Relaxed structures: S

Biaxial strain was applied to pure S in the (010) plane. Positive strain is tensile. The atoms and the rest of the lattice relaxed, so that the only stress is the imposed one.

S (P21/c), -1% biaxial strain in the (010) plane, relaxed in r2SCAN+D3(BJ) (VASP):
{"group": "P2_1/c", "cell": {"a": 9.621, "b": 7.778, "c": 9.225, "beta": 102.4}, "sites": [["S", "4e", 0.0324, 0.1122, 0.3332], ["S", "4e", 0.1182, 0.1825, 0.9574], ["S", "4e", 0.1835, 0.5836, 0.9036], ["S", "4e", 0.2759, 0.0928, 0.8609], ["S", "4e", 0.2794, 0.619, 0.7365], ["S", "4e", 0.4374, 0.2218, 0.4293], ["S", "4e", 0.4455, 0.0785, 0.2546]]}

S (P21/c), -1% biaxial strain in the (010) plane, relaxed in rev-vdW-DF2 (Quantum ESPRESSO):
{"group": "P2_1/c", "cell": {"a": 9.701, "b": 7.84, "c": 8.91, "beta": 102.6}, "sites": [["S", "4e", 0.0304, 0.1168, 0.327], ["S", "4e", 0.1176, 0.1742, 0.9547], ["S", "4e", 0.1826, 0.58, 0.9068], ["S", "4e", 0.2757, 0.0898, 0.8499], ["S", "4e", 0.2786, 0.6212, 0.7319], ["S", "4e", 0.4364, 0.2227, 0.4327], ["S", "4e", 0.4505, 0.0739, 0.2538]]}

S (P21/c), +1% biaxial strain in the (010) plane, relaxed in r2SCAN+D3(BJ) (VASP):
{"group": "P2_1/c", "cell": {"a": 9.815, "b": 7.618, "c": 9.411, "beta": 102.4}, "sites": [["S", "4e", 0.0371, 0.1122, 0.3347], ["S", "4e", 0.1224, 0.1803, 0.9588], ["S", "4e", 0.1854, 0.5886, 0.9008], ["S", "4e", 0.2776, 0.0877, 0.8654], ["S", "4e", 0.2784, 0.6219, 0.736], ["S", "4e", 0.4354, 0.2215, 0.4294], ["S", "4e", 0.4423, 0.0791, 0.2559]]}

S (P21/c), +1% biaxial strain in the (010) plane, relaxed in rev-vdW-DF2 (Quantum ESPRESSO):
{"group": "P2_1/c", "cell": {"a": 9.897, "b": 7.689, "c": 9.09, "beta": 102.6}, "sites": [["S", "4e", 0.0351, 0.1175, 0.3286], ["S", "4e", 0.1219, 0.1718, 0.9562], ["S", "4e", 0.1842, 0.5843, 0.9041], ["S", "4e", 0.2777, 0.0849, 0.855], ["S", "4e", 0.2777, 0.6244, 0.7321], ["S", "4e", 0.4348, 0.2221, 0.4326], ["S", "4e", 0.447, 0.0745, 0.2545]]}

S (P21/c), +2% biaxial strain in the (010) plane, relaxed in r2SCAN+D3(BJ) (VASP):
{"group": "P2_1/c", "cell": {"a": 9.912, "b": 7.549, "c": 9.504, "beta": 102.4}, "sites": [["S", "4e", 0.0394, 0.1117, 0.3351], ["S", "4e", 0.1245, 0.1807, 0.9599], ["S", "4e", 0.1862, 0.5914, 0.8988], ["S", "4e", 0.2784, 0.6235, 0.7356], ["S", "4e", 0.2786, 0.0862, 0.8686], ["S", "4e", 0.435, 0.2206, 0.4293], ["S", "4e", 0.4406, 0.08, 0.2557]]}

S (P21/c), +2% biaxial strain in the (010) plane, relaxed in rev-vdW-DF2 (Quantum ESPRESSO):
{"group": "P2_1/c", "cell": {"a": 9.994, "b": 7.619, "c": 9.18, "beta": 102.6}, "sites": [["S", "4e", 0.0373, 0.1173, 0.3289], ["S", "4e", 0.1239, 0.1715, 0.9568], ["S", "4e", 0.1851, 0.5868, 0.9019], ["S", "4e", 0.2773, 0.6256, 0.7311], ["S", "4e", 0.2787, 0.083, 0.8578], ["S", "4e", 0.4341, 0.2212, 0.4325], ["S", "4e", 0.4454, 0.075, 0.2545]]}

S (P21/c), +2% biaxial strain in the (010) plane, other dimensions held, relaxed in r2SCAN+D3(BJ) (VASP):
{"group": "P2_1/c", "cell": {"a": 9.912, "b": 7.703, "c": 9.504, "beta": 102.4}, "sites": [["S", "4e", 0.0389, 0.1131, 0.3342], ["S", "4e", 0.1239, 0.1819, 0.9571], ["S", "4e", 0.1857, 0.5858, 0.8996], ["S", "4e", 0.2778, 0.0903, 0.865], ["S", "4e", 0.279, 0.6197, 0.7375], ["S", "4e", 0.4347, 0.2214, 0.4278], ["S", "4e", 0.4409, 0.0802, 0.2561]]}

S (P21/c), +2% biaxial strain in the (010) plane, other dimensions held, relaxed in rev-vdW-DF2 (Quantum ESPRESSO):
{"group": "P2_1/c", "cell": {"a": 9.994, "b": 7.766, "c": 9.18, "beta": 102.6}, "sites": [["S", "4e", 0.0368, 0.1184, 0.328], ["S", "4e", 0.1231, 0.1728, 0.9541], ["S", "4e", 0.1845, 0.5816, 0.9028], ["S", "4e", 0.2778, 0.622, 0.7333], ["S", "4e", 0.2778, 0.0869, 0.8545], ["S", "4e", 0.4337, 0.222, 0.4313], ["S", "4e", 0.4456, 0.0754, 0.2552]]}
